Relaxed structures: V7W2Mo2

Films of V7W2Mo2 with (100) faces were cut to different thicknesses. Each has the bulk's composition, and bare surfaces. Indices refer to the conventional cell of the ordered crystal (C2/m). The in-plane lattice was held at the bulk's, and all atoms relaxed.

V7W2Mo2 (C2/m), relaxed in PBEsol:
{"group": "C2/m", "cell": {"a": 12.568, "b": 4.25, "c": 6.612, "beta": 120.5}, "sites": [["Mo", "4i", 0.2292, 0.5, 0.6408], ["V", "2a", 0, 0, 0], ["V", "4i", 0.0906, 0, 0.4526], ["V", "4i", 0.1373, 0.5, 0.1846], ["V", "4i", 0.1803, 0, 0.9128], ["W", "4i", 0.0469, 0.5, 0.7326]]}

The (100) surface of V7W2Mo2 (C2/m), 5.4 Å film, relaxed in r2SCAN:
11
Lattice="4.2794 0 0 0 6.6463 0 0 0 17.9611" pbc="T T F"
Mo 0 5.937 6.636
V 2.14 1.611 7.146
V 0 3.66 7.569
V 2.14 5.645 7.955
W 0 1.129 8.403
V 2.14 3.221 8.981
W 0 5.313 9.558
V 2.14 0.797 10.006
V 0 2.783 10.393
V 2.14 4.832 10.815
Mo 0 0.505 11.325

The (100) surface of V7W2Mo2 (C2/m), 5.4 Å film, relaxed in PBEsol:
11
Lattice="4.2494 0 0 0 6.6114 0 0 0 17.9611" pbc="T T F"
Mo 0 5.92 6.661
V 2.125 1.624 7.155
V 0 3.632 7.574
V 2.125 5.617 7.965
W 0 1.129 8.418
V 2.125 3.204 8.981
W 0 5.28 9.543
V 2.125 0.792 9.996
V 0 2.777 10.388
V 2.125 4.785 10.806
Mo 0 0.488 11.3

The (100) surface of V7W2Mo2 (C2/m), 10.8 Å film, relaxed in r2SCAN:
22
Lattice="4.2794 0 0 0 6.6463 0 0 0 23.3724" pbc="T T F"
Mo 0 6.054 6.604
V 2.14 1.76 7.159
V 0 3.739 7.553
V 2.14 5.74 7.9
W 0 1.184 8.409
V 2.14 3.248 8.94
W 0 5.332 9.468
V 2.14 0.811 9.94
V 0 2.886 10.477
V 2.14 4.969 10.943
Mo 0 0.441 11.443
Mo 2.14 2.576 11.929
V 0 4.695 12.429
V 2.14 0.131 12.896
V 0 2.206 13.433
W 2.14 4.331 13.905
V 0 6.416 14.432
W 2.14 1.833 14.963
V 0 3.923 15.473
V 2.14 5.925 15.82
V 0 1.258 16.214
Mo 2.14 3.609 16.769

The (100) surface of V7W2Mo2 (C2/m), 10.8 Å film, relaxed in PBEsol:
22
Lattice="4.2494 0 0 0 6.6114 0 0 0 23.3724" pbc="T T F"
Mo 0 6.01 6.65
V 2.125 1.724 7.19
V 0 3.711 7.576
V 2.125 5.706 7.93
W 0 1.186 8.445
V 2.125 3.239 8.96
W 0 5.31 9.487
V 2.125 0.813 9.952
V 0 2.875 10.482
V 2.125 4.947 10.951
Mo 0 0.442 11.45
Mo 2.125 2.56 11.922
V 0 4.666 12.422
V 2.125 0.126 12.89
V 0 2.188 13.42
W 2.125 4.304 13.886
V 0 6.374 14.413
W 2.125 1.816 14.927
V 0 3.908 15.443
V 2.125 5.902 15.797
V 0 1.277 16.183
Mo 2.125 3.603 16.722

The (100) surface of V7W2Mo2 (C2/m), 16.2 Å film, relaxed in r2SCAN:
33
Lattice="4.2794 0 0 0 6.6463 0 0 0 28.7837" pbc="T T F"
Mo 0 6.073 6.595
V 2.14 1.771 7.146
V 0 3.765 7.546
V 2.14 5.766 7.892
W 0 1.209 8.398
V 2.14 3.274 8.918
W 0 5.364 9.462
V 2.14 0.847 9.929
V 0 2.924 10.453
V 2.14 4.999 10.928
Mo 0 0.47 11.432
Mo 2.14 2.605 11.9
V 0 4.727 12.433
V 2.14 0.159 12.893
V 0 2.233 13.404
W 2.14 4.371 13.884
V 0 6.443 14.392
W 2.14 1.868 14.9
V 0 4.006 15.38
V 2.14 6.08 15.891
V 0 1.511 16.351
Mo 2.14 3.634 16.884
Mo 0 5.769 17.352
V 2.14 1.24 17.855
V 0 3.315 18.33
V 2.14 5.392 18.854
W 0 0.875 19.322
V 2.14 2.964 19.866
W 0 5.03 20.386
V 2.14 0.472 20.892
V 0 2.474 21.238
V 2.14 4.468 21.637
Mo 0 0.166 22.189

The (100) surface of V7W2Mo2 (C2/m), 16.2 Å film, relaxed in PBEsol:
33
Lattice="4.2494 0 0 0 6.6114 0 0 0 28.7837" pbc="T T F"
Mo 0 6.022 6.658
V 2.125 1.734 7.193
V 0 3.729 7.586
V 2.125 5.722 7.938
W 0 1.201 8.45
V 2.125 3.257 8.956
W 0 5.33 9.497
V 2.125 0.839 9.958
V 0 2.904 10.479
V 2.125 4.968 10.954
Mo 0 0.463 11.456
Mo 2.125 2.583 11.916
V 0 4.691 12.443
V 2.125 0.152 12.904
V 0 2.218 13.408
W 2.125 4.346 13.887
V 0 6.409 14.392
W 2.125 1.86 14.897
V 0 3.988 15.376
V 2.125 6.054 15.879
V 0 1.515 16.341
Mo 2.125 3.623 16.868
Mo 0 5.743 17.328
V 2.125 1.238 17.83
V 0 3.302 18.305
V 2.125 5.367 18.826
W 0 0.876 19.287
V 2.125 2.949 19.827
W 0 5.005 20.334
V 2.125 0.484 20.846
V 0 2.477 21.198
V 2.125 4.472 21.591
Mo 0 0.184 22.126
